Relaxed structures: Ta5CrC6

One point defect at a time was put into Ta5CrC6: C vacancy (next to 1 Cr and 5 Ta); C interstitial. The perfect cell has 36 atoms. Its lattice was held, and the atoms relaxed.

Ta5CrC6 (P-1), spin-polarized, relaxed in r2SCAN:
{"group": "P-1", "cell": {"a": 3.143, "b": 6.246, "c": 6.999, "alpha": 102.71, "beta": 102.98, "gamma": 90.0}, "sites": [["C", "2i", 0.0006, 0.7436, 0.0009], ["C", "2i", 0.3331, 0.9147, 0.6664], ["C", "2i", 0.3351, 0.4174, 0.6702], ["Cr", "1e", 0.5, 0.5, 0], ["Ta", "1d", 0.5, 0, 0], ["Ta", "2i", 0.1614, 0.333, 0.323], ["Ta", "2i", 0.1653, 0.832, 0.3301]]}

Ta5CrC6 (P-1), spin-polarized, relaxed in PBEsol:
{"group": "P-1", "cell": {"a": 3.122, "b": 6.192, "c": 6.943, "alpha": 77.26, "beta": 77.01, "gamma": 90.0}, "sites": [["C", "2i", 0.0001, 0.7406, 0.9999], ["C", "2i", 0.3327, 0.9153, 0.3346], ["C", "2i", 0.3357, 0.4177, 0.3285], ["Cr", "1e", 0.5, 0.5, 0], ["Ta", "1d", 0.5, 0, 0], ["Ta", "2i", 0.1617, 0.3344, 0.6762], ["Ta", "2i", 0.1645, 0.8298, 0.6714]]}

A neutral C vacancy (next to 1 Cr and 5 Ta) in Ta5CrC6 (P-1), 36-atom cell, spin-polarized, relaxed in r2SCAN:
35
Lattice="1.423 3.143 -6.0817 -6.8204 -1.5715 -0.0144 -1.423 6.286 6.0817" pbc="T T T"
Ta -1.058 3.213 -5.115
C 1.042 3.136 -4.507
Ta -3.714 1.589 -4.071
C -1.419 4.699 -3.54
Cr 0.698 4.712 -3.052
C -3.982 3.139 -2.549
Ta -1.724 6.293 -2.054
Ta -1.759 3.208 -1.947
C 0.355 3.133 -1.568
C -6.451 4.72 -1.57
Ta -4.331 1.564 -1.048
Ta -4.349 4.714 -1.047
C -2.155 1.573 -0.524
C -2.157 4.717 -0.52
C -2.154 7.855 -0.519
Ta -6.805 -0.006 -0.043
Ta -6.8 3.144 -0.002
Ta -0.004 7.871 0.016
C -4.663 -0.005 0.512
C -4.667 3.142 0.513
C -4.671 6.292 0.508
Ta -2.475 6.227 0.93
Ta -2.491 3.133 1.04
C -7.182 1.57 1.541
C -0.383 6.293 1.564
Ta -5.085 1.549 2.013
Ta -5.088 4.73 2.022
C -2.847 4.73 2.526
Cr -0.718 4.717 3.048
Cr -7.412 6.27 3.064
C -5.402 3.146 3.529
C -5.386 6.292 3.526
Ta -3.188 6.213 4.101
C -1.063 6.292 4.5
Ta -5.758 4.712 5.066

A neutral C vacancy (next to 1 Cr and 5 Ta) in Ta5CrC6 (P-1), 36-atom cell, spin-polarized, relaxed in PBEsol:
35
Lattice="1.4126 3.1217 -6.0285 -6.7648 -1.5609 -0.013 -1.4126 6.2435 6.0285" pbc="T T T"
Ta -1.046 3.185 -5.054
C 1.029 3.106 -4.439
Ta -3.681 1.58 -4.031
C -1.401 4.668 -3.504
Cr 0.692 4.685 -3.067
C -3.965 3.118 -2.529
Ta -1.712 6.256 -2.04
Ta -1.759 3.179 -1.945
C 0.353 3.11 -1.581
C 0.363 6.246 -1.557
Ta -4.294 1.556 -1.041
Ta -4.318 4.691 -1.049
C -2.138 1.561 -0.512
C -2.143 4.683 -0.511
C -2.141 7.807 -0.51
Ta -6.752 -0.009 -0.056
Ta -6.746 3.119 -0.003
Ta -0.011 7.828 0.023
C -4.627 -0.005 0.505
C -4.622 3.122 0.504
C -4.63 6.252 0.503
Ta -2.456 6.187 0.945
Ta -2.461 3.109 1.044
C -7.119 1.559 1.541
C -0.38 6.258 1.573
Ta -5.03 1.542 2.016
Ta -5.035 4.69 2.012
C -2.812 4.698 2.504
Cr -0.721 4.68 3.037
Cr -7.299 6.222 3.071
C -5.37 3.124 3.495
C -5.346 6.249 3.495
Ta -3.194 6.183 4.045
C -1.058 6.249 4.435
Ta -5.715 4.674 5.003

A neutral C interstitial in Ta5CrC6 (P-1), 36-atom cell, spin-polarized, relaxed in r2SCAN:
37
Lattice="1.423 3.143 -6.0817 -6.8204 -1.5715 -0.0144 -1.423 6.286 6.0817" pbc="T T T"
Ta -1.004 3.346 -5.14
C 0.989 3.158 -4.545
Ta -3.855 1.581 -3.992
C -1.461 1.576 -3.617
C -1.425 4.738 -3.564
Cr 0.681 4.754 -3.06
C -4.018 3.156 -2.548
Ta -1.743 6.285 -2.083
Ta -1.726 3.168 -2.028
C 0.366 3.146 -1.595
C -6.447 4.709 -1.59
Ta -4.333 4.704 -1.055
Ta -4.346 1.59 -1.046
C -2.135 1.623 -0.598
C -2.136 4.673 -0.575
C -2.01 7.851 -0.631
Ta 0.016 1.574 -0.071
Ta -6.806 3.129 -0.037
Ta 0.001 7.852 -0.036
C -4.775 0.145 0.507
C -4.684 3.143 0.513
C -4.762 6.135 0.51
Ta -2.513 3.142 0.987
Ta -2.395 6.089 0.961
C -3.429 7.849 1.173
C -0.384 3.155 1.536
C -7.186 4.689 1.55
Ta -5.124 1.561 2.002
Ta -5.112 4.722 2.036
C -2.828 4.692 2.526
Cr -7.513 6.254 3.032
Cr -7.512 3.143 3.062
C -5.402 3.164 3.581
C -5.409 6.257 3.581
Ta -3.163 6.26 4.032
C -7.832 4.71 4.515
Ta -5.656 4.714 5.267

A neutral C interstitial in Ta5CrC6 (P-1), 36-atom cell, spin-polarized, relaxed in PBEsol:
37
Lattice="1.4126 3.1217 -6.0285 -6.7648 -1.5609 -0.013 -1.4126 6.2435 6.0285" pbc="T T T"
Ta -1.002 3.325 -5.088
C 0.974 3.138 -4.487
Ta -3.828 1.572 -3.948
C -1.448 1.558 -3.619
C -1.411 4.713 -3.526
Cr 0.668 4.739 -3.064
C -3.997 3.138 -2.518
Ta -1.731 6.244 -2.055
Ta -1.719 3.138 -2.039
C 0.367 3.125 -1.615
C -6.394 4.675 -1.589
Ta -4.303 1.576 -1.038
Ta -4.3 4.679 -1.042
C -2.121 1.616 -0.595
C -2.123 4.634 -0.568
C -2.01 7.803 -0.597
Ta 0.014 1.561 -0.081
Ta -6.742 3.097 -0.064
Ta 0.001 7.812 -0.032
C -4.727 0.131 0.51
C -4.634 3.125 0.512
C -4.708 6.11 0.516
Ta -2.475 3.115 0.998
Ta -2.354 6.034 0.985
C -3.411 7.777 1.116
C -0.374 3.14 1.531
C -7.11 4.65 1.55
Ta -5.074 1.557 2.005
Ta -5.062 4.683 2.033
C -2.792 4.649 2.518
Cr -7.453 6.217 3.041
Cr -7.475 3.126 3.095
C -5.37 3.143 3.549
C -5.379 6.214 3.552
Ta -3.136 6.229 3.981
C -7.761 4.68 4.448
Ta -5.628 4.684 5.176
